Relaxed structures: LaCuO2

In LaCuO2, one O atom in 16 was replaced by H, S or Se. All runs used one cell of 32 atoms, in which the atoms and the lattice relaxed.

LaCuO2 (R-3m), relaxed in r2SCAN:
{"group": "R-3m", "cell": {"a": 3.853, "c": 16.889}, "sites": [["Cu", "3b", 0, 0, 0.5], ["La", "3a", 0, 0, 0], ["O", "6c", 0, 0, 0.3937]]}

H substituting for O in LaCuO2 (R-3m), 1 in 16, spin-polarized, relaxed in r2SCAN:
{"group": "R3m", "cell": {"a": 7.777, "c": 33.042}, "sites": [["Cu", "3a", 0, 0, 0.2466], ["Cu", "3a", 0, 0, 0.7492], ["Cu", "9b", 0.0033, 0.5017, 0.7512], ["Cu", "9b", 0.1679, 0.3358, 0.5828], ["H", "3a", 0, 0, 0.2013], ["La", "3a", 0, 0, 0.0014], ["La", "3a", 0, 0, 0.5005], ["La", "9b", 0.001, 0.5005, 0.9989], ["La", "9b", 0.0094, 0.5047, 0.4992], ["O", "3a", 0, 0, 0.3013], ["O", "3a", 0, 0, 0.6953], ["O", "3a", 0, 0, 0.8037], ["O", "9b", 0.012, 0.506, 0.8058], ["O", "9b", 0.1674, 0.3348, 0.5284], ["O", "9b", 0.1684, 0.3369, 0.637], ["O", "9b", 0.1688, 0.3376, 0.0303]]}

H substituting for O in LaCuO2 (R-3m), 1 in 16, spin-polarized, relaxed in PBEsol:
{"group": "R3m", "cell": {"a": 7.713, "c": 32.788}, "sites": [["Cu", "3a", 0, 0, 0.2507], ["Cu", "3a", 0, 0, 0.7535], ["Cu", "9b", 0.0017, 0.5008, 0.7505], ["Cu", "9b", 0.1686, 0.3373, 0.5821], ["H", "3a", 0, 0, 0.7994], ["La", "3a", 0, 0, 0.4998], ["La", "3a", 0, 0, 0.9986], ["La", "9b", 0.1672, 0.3343, 0.3343], ["La", "9b", 0.1712, 0.3424, 0.834], ["O", "3a", 0, 0, 0.196], ["O", "3a", 0, 0, 0.3049], ["O", "3a", 0, 0, 0.6986], ["O", "9b", 0.0011, 0.5006, 0.8051], ["O", "9b", 0.0032, 0.5016, 0.6961], ["O", "9b", 0.0041, 0.502, 0.3033], ["O", "9b", 0.1725, 0.345, 0.5273]]}

H substituting for O in LaCuO2 (R-3m), 1 in 16, spin-polarized, relaxed in r2SCAN+D4:
{"group": "R3m", "cell": {"a": 7.751, "c": 33.002}, "sites": [["Cu", "3a", 0, 0, 0.2492], ["Cu", "3a", 0, 0, 0.7464], ["Cu", "9b", 0.0027, 0.5013, 0.2512], ["Cu", "9b", 0.1681, 0.3363, 0.0828], ["H", "3a", 0, 0, 0.701], ["La", "3a", 0, 0, 0.0006], ["La", "3a", 0, 0, 0.5016], ["La", "9b", 0.0011, 0.5005, 0.4988], ["La", "9b", 0.0091, 0.5045, 0.9993], ["O", "3a", 0, 0, 0.1953], ["O", "3a", 0, 0, 0.3036], ["O", "3a", 0, 0, 0.801], ["O", "9b", 0.0114, 0.5057, 0.3058], ["O", "9b", 0.1675, 0.335, 0.0285], ["O", "9b", 0.1687, 0.3374, 0.137], ["O", "9b", 0.1691, 0.3382, 0.5304]]}

S substituting for O in LaCuO2 (R-3m), 1 in 16, relaxed in r2SCAN:
{"group": "R3m", "cell": {"a": 7.762, "c": 34.305}, "sites": [["Cu", "3a", 0, 0, 0.2349], ["Cu", "3a", 0, 0, 0.7517], ["Cu", "9b", 0.1674, 0.3347, 0.5849], ["Cu", "9b", 0.1708, 0.3416, 0.0841], ["La", "3a", 0, 0, 0.5044], ["La", "3a", 0, 0, 0.9981], ["La", "9b", 0.0041, 0.5021, 0.4981], ["La", "9b", 0.1724, 0.3448, 0.3384], ["O", "3a", 0, 0, 0.1837], ["O", "3a", 0, 0, 0.6999], ["O", "3a", 0, 0, 0.8032], ["O", "9b", 0.0018, 0.5009, 0.6982], ["O", "9b", 0.0069, 0.5034, 0.3049], ["O", "9b", 0.1713, 0.3425, 0.5319], ["O", "9b", 0.1747, 0.3494, 0.1365], ["S", "3a", 0, 0, 0.2931]]}

S substituting for O in LaCuO2 (R-3m), 1 in 16, relaxed in PBEsol:
{"group": "R3m", "cell": {"a": 7.703, "c": 34.025}, "sites": [["Cu", "3a", 0, 0, 0.2517], ["Cu", "3a", 0, 0, 0.7351], ["Cu", "9b", 0.1673, 0.3347, 0.0849], ["Cu", "9b", 0.1711, 0.3421, 0.5841], ["La", "3a", 0, 0, 0.0044], ["La", "3a", 0, 0, 0.498], ["La", "9b", 0.0041, 0.502, 0.9981], ["La", "9b", 0.1724, 0.3448, 0.8384], ["O", "3a", 0, 0, 0.1997], ["O", "3a", 0, 0, 0.3035], ["O", "3a", 0, 0, 0.6835], ["O", "9b", 0.002, 0.501, 0.1979], ["O", "9b", 0.0071, 0.5035, 0.805], ["O", "9b", 0.1712, 0.3425, 0.0317], ["O", "9b", 0.1746, 0.3491, 0.6367], ["S", "3a", 0, 0, 0.7936]]}

S substituting for O in LaCuO2 (R-3m), 1 in 16, relaxed in r2SCAN+D4:
{"group": "R3m", "cell": {"a": 7.736, "c": 34.262}, "sites": [["Cu", "3a", 0, 0, 0.2517], ["Cu", "3a", 0, 0, 0.7349], ["Cu", "9b", 0.1674, 0.3349, 0.0849], ["Cu", "9b", 0.1709, 0.3418, 0.5841], ["La", "3a", 0, 0, 0.0046], ["La", "3a", 0, 0, 0.498], ["La", "9b", 0.0041, 0.5021, 0.998], ["La", "9b", 0.1724, 0.3447, 0.8384], ["O", "3a", 0, 0, 0.1999], ["O", "3a", 0, 0, 0.3031], ["O", "3a", 0, 0, 0.6837], ["O", "9b", 0.002, 0.501, 0.1982], ["O", "9b", 0.007, 0.5035, 0.8049], ["O", "9b", 0.1714, 0.3429, 0.0319], ["O", "9b", 0.1749, 0.3498, 0.6365], ["S", "3a", 0, 0, 0.7931]]}

Se substituting for O in LaCuO2 (R-3m), 1 in 16, relaxed in r2SCAN:
{"group": "R3m", "cell": {"a": 7.777, "c": 34.438}, "sites": [["Cu", "3a", 0, 0, 0.2302], ["Cu", "3a", 0, 0, 0.7519], ["Cu", "9b", 0.1682, 0.3363, 0.5855], ["Cu", "9b", 0.1728, 0.3455, 0.0845], ["La", "3a", 0, 0, 0.5055], ["La", "3a", 0, 0, 0.998], ["La", "9b", 0.0058, 0.5029, 0.4977], ["La", "9b", 0.1733, 0.3466, 0.3395], ["O", "3a", 0, 0, 0.1794], ["O", "3a", 0, 0, 0.7004], ["O", "3a", 0, 0, 0.803], ["O", "9b", 0.0007, 0.5003, 0.6986], ["O", "9b", 0.0073, 0.5037, 0.3055], ["O", "9b", 0.1727, 0.3454, 0.5324], ["O", "9b", 0.1774, 0.3548, 0.1366], ["Se", "3a", 0, 0, 0.2907]]}

Se substituting for O in LaCuO2 (R-3m), 1 in 16, relaxed in PBEsol:
{"group": "R3m", "cell": {"a": 7.717, "c": 34.158}, "sites": [["Cu", "3a", 0, 0, 0.252], ["Cu", "3a", 0, 0, 0.7302], ["Cu", "9b", 0.1681, 0.3362, 0.0855], ["Cu", "9b", 0.1732, 0.3464, 0.5844], ["La", "3a", 0, 0, 0.0055], ["La", "3a", 0, 0, 0.4979], ["La", "9b", 0.0058, 0.5029, 0.9977], ["La", "9b", 0.1732, 0.3465, 0.8396], ["O", "3a", 0, 0, 0.2002], ["O", "3a", 0, 0, 0.3033], ["O", "3a", 0, 0, 0.6791], ["O", "9b", 0.001, 0.5005, 0.1983], ["O", "9b", 0.0077, 0.5038, 0.8057], ["O", "9b", 0.1727, 0.3453, 0.0322], ["O", "9b", 0.1773, 0.3546, 0.6368], ["Se", "3a", 0, 0, 0.7911]]}

Se substituting for O in LaCuO2 (R-3m), 1 in 16, relaxed in r2SCAN+D4:
{"group": "R3m", "cell": {"a": 7.751, "c": 34.393}, "sites": [["Cu", "3a", 0, 0, 0.2699], ["Cu", "3a", 0, 0, 0.7482], ["Cu", "9b", 0.0033, 0.5016, 0.2478], ["Cu", "9b", 0.0124, 0.5062, 0.7489], ["La", "3a", 0, 0, 0.502], ["La", "3a", 0, 0, 0.9942], ["La", "9b", 0.0131, 0.5065, 0.4938], ["La", "9b", 0.1696, 0.3392, 0.3357], ["O", "3a", 0, 0, 0.3207], ["O", "3a", 0, 0, 0.6971], ["O", "3a", 0, 0, 0.7996], ["O", "9b", 0.0124, 0.5062, 0.3009], ["O", "9b", 0.0219, 0.511, 0.6967], ["O", "9b", 0.1671, 0.3342, 0.1347], ["O", "9b", 0.1704, 0.3408, 0.5278], ["Se", "3a", 0, 0, 0.2094]]}
